Relaxed structures: Ga3As2Sb

The amount of S in Ga3As2Sb was varied, by putting it in place of one As atom in cells of 30 and 12 atoms. In each cell the atoms and the lattice relaxed.

S substituting for As in Ga3As2Sb (Imm2), 10% S, relaxed in PBEsol (GPAW):
30
Lattice="-6.1869 2.9084 6.2169 -6.186 -2.9059 -6.2171 0.0013 -5.827 8.2953" pbc="T T T"
Sb -6.194 -4.373 -2.067
Ga -4.038 -2.854 -2.076
Ga -8.358 -2.839 -2.063
Ga -6.207 -5.933 0.018
As -4.087 -1.466 -0.01
As -8.268 -1.449 0.008
Ga -6.18 -0.131 -0.027
Sb -6.174 -4.361 2.109
Ga -8.341 -2.855 2.066
Ga -4.024 -2.834 2.07
As -4.082 -7.305 4.143
Ga -6.192 -0.128 4.143
As -8.268 -7.285 4.162
Ga -6.175 -5.975 4.168
S -8.279 -1.464 4.151
As -4.116 -1.472 4.152
As -2.083 -4.378 6.215
As -10.304 -4.35 6.206
Sb -6.165 -4.346 6.207
Ga -8.341 -2.857 6.235
Ga -4.001 -2.829 6.235
Sb -6.2 1.46 6.213
Ga -10.208 -5.754 8.269
Ga -2.162 -5.745 8.295
As -4.108 -1.459 8.323
As -8.268 -1.446 8.279
Ga -6.182 -0.125 8.284
Sb -6.197 -4.387 10.353
Ga -4.027 -2.863 10.383
Ga -8.344 -2.848 10.351

S substituting for As in Ga3As2Sb (Imm2), 25% S, relaxed in PBEsol (GPAW):
12
Lattice="-0.0037 -5.757 -4.2317 0.0037 5.7427 -4.2114 6.1492 2.8824 2.1158" pbc="T T T"
As 2.061 1.389 -6.321
As 4.083 -1.454 -4.221
Ga 2.152 0.066 -4.206
S 4.071 4.298 -4.221
Ga 6.127 5.629 -4.222
Ga 3.984 -2.783 -2.127
As 2.11 1.421 -2.121
Sb 6.134 1.437 -2.122
Ga 0.018 2.729 -2.089
Ga 4.009 2.999 -2.095
Sb 6.144 7.154 -2.088
Ga 2.154 0.083 -0.01
